Relaxed structures: In6P3Sb2As

In In6P3Sb2As, a fraction x of the As atoms was replaced by Bi. Every composition used one cell of 24 atoms with 2 of these sites, and the atoms and the lattice relaxed.

In6P3BiSb2 (Cm), relaxed in PBEsol (VASP):
{"group": "Cm", "cell": {"a": 7.616, "b": 13.194, "c": 7.672, "beta": 109.31}, "sites": [["Bi", "2a", 0.3773, 0, 0.13], ["In", "2a", 0.0089, 0.5, 0.5277], ["In", "2a", 0.4866, 0.5, 0.9738], ["In", "4b", 0.0071, 0.1665, 0.5206], ["In", "4b", 0.4938, 0.1702, 0.9747], ["P", "2a", 0.3744, 0.5, 0.6225], ["P", "4b", 0.3743, 0.1676, 0.6231], ["Sb", "4b", 0.3762, 0.334, 0.1296]]}
